Relaxed structures: NaLiGe2Ta2O10

Hydrostatic pressure was applied to NaLiGe2Ta2O10. The atoms and the lattice relaxed at each pressure.

NaLiGe2Ta2O10 (C2), at 2 GPa, relaxed in PBEsol (VASP):
{"group": "C2", "cell": {"a": 6.5, "b": 8.949, "c": 7.325, "beta": 114.08}, "sites": [["Ge", "2a", 0, 0.3056, 0], ["Ge", "2b", 0, 0.688, 0.5], ["Li", "2a", 0, 0.7048, 0], ["Na", "2b", 0, 0.3353, 0.5], ["O", "2a", 0, 0.9233, 0], ["O", "2b", 0, 0.0732, 0.5], ["O", "4c", 0.1104, 0.7989, 0.3642], ["O", "4c", 0.1424, 0.1924, 0.8913], ["O", "4c", 0.1826, 0.4243, 0.1846], ["O", "4c", 0.1996, 0.5703, 0.6726], ["Ta", "4c", 0.0111, 0.9989, 0.753]]}

NaLiGe2Ta2O10 (C2), at 4 GPa, relaxed in PBEsol (VASP):
{"group": "C2", "cell": {"a": 6.409, "b": 8.914, "c": 7.273, "beta": 113.71}, "sites": [["Ge", "2a", 0, 0.3051, 0], ["Ge", "2b", 0, 0.688, 0.5], ["Li", "2a", 0, 0.703, 0], ["Na", "2b", 0, 0.3381, 0.5], ["O", "2a", 0, 0.9217, 0], ["O", "2b", 0, 0.0764, 0.5], ["O", "4c", 0.1128, 0.7996, 0.3645], ["O", "4c", 0.1484, 0.191, 0.8949], ["O", "4c", 0.1787, 0.4234, 0.1892], ["O", "4c", 0.1986, 0.5708, 0.676], ["Ta", "4c", 0.0127, 0.999, 0.7533]]}

NaLiGe2Ta2O10 (C2), at 8 GPa, relaxed in PBEsol (VASP):
{"group": "C2", "cell": {"a": 6.268, "b": 8.844, "c": 7.179, "beta": 113.05}, "sites": [["Ge", "2a", 0, 0.3051, 0], ["Ge", "2b", 0, 0.6875, 0.5], ["Li", "2a", 0, 0.6994, 0], ["Na", "2b", 0, 0.3424, 0.5], ["O", "2a", 0, 0.9188, 0], ["O", "2b", 0, 0.0819, 0.5], ["O", "4c", 0.1163, 0.8001, 0.3646], ["O", "4c", 0.1565, 0.1893, 0.8997], ["O", "4c", 0.1723, 0.4228, 0.1959], ["O", "4c", 0.1967, 0.5711, 0.6814], ["Ta", "4c", 0.0149, 0.9991, 0.7536]]}
